Relaxed structures: MnCoAl2

Films of MnCoAl2 with (110) faces were cut to different thicknesses. Each has the bulk's composition, and bare surfaces. The in-plane lattice was held at the bulk's, and all atoms relaxed.

MnCoAl2 (P4/mmm), spin-polarized, relaxed in PBEsol (VASP):
{"group": "P4/mmm", "cell": {"a": 2.795, "c": 6.105}, "sites": [["Al", "2h", 0.5, 0.5, 0.2338], ["Co", "1a", 0, 0, 0], ["Mn", "1b", 0, 0, 0.5]]}

The (110) surface of MnCoAl2 (P4/mmm), 4.0 Å film, spin-polarized, relaxed in PBEsol (VASP):
8
Lattice="6.1049 0 0 0 3.9533 0 0 0 14.9766" pbc="T T F"
Al 1.371 0 6.398
Al 4.734 0 6.398
Co 0 1.977 6.537
Mn 3.052 1.977 6.629
Mn 3.052 0 8.348
Co 0 0 8.439
Al 1.371 1.977 8.579
Al 4.734 1.977 8.579

The (110) surface of MnCoAl2 (P4/mmm), 5.9 Å film, spin-polarized, relaxed in PBEsol (VASP):
12
Lattice="6.1049 0 0 0 3.9533 0 0 0 16.9532" pbc="T T F"
Al 1.39 0 6.394
Al 4.715 0 6.394
Co 0 1.977 6.531
Mn 3.052 1.977 6.594
Co 0 0 8.477
Mn 3.052 0 8.477
Al 1.374 1.977 8.477
Al 4.731 1.977 8.477
Co 0 1.977 10.422
Mn 3.052 1.977 10.36
Al 1.39 0 10.559
Al 4.715 0 10.559

The (110) surface of MnCoAl2 (P4/mmm), 7.9 Å film, spin-polarized, relaxed in PBEsol (VASP):
16
Lattice="6.1049 0 0 0 3.9533 0 0 0 18.9298" pbc="T T F"
Al 1.382 0 6.384
Al 4.723 0 6.384
Co 0 1.977 6.555
Mn 3.052 1.977 6.582
Mn 3.052 0 8.429
Co 0 0 8.485
Al 1.409 1.977 8.484
Al 4.696 1.977 8.484
Al 1.409 0 10.446
Al 4.696 0 10.446
Co 0 1.977 10.445
Mn 3.052 1.977 10.501
Mn 3.052 0 12.348
Co 0 0 12.375
Al 1.382 1.977 12.546
Al 4.723 1.977 12.546
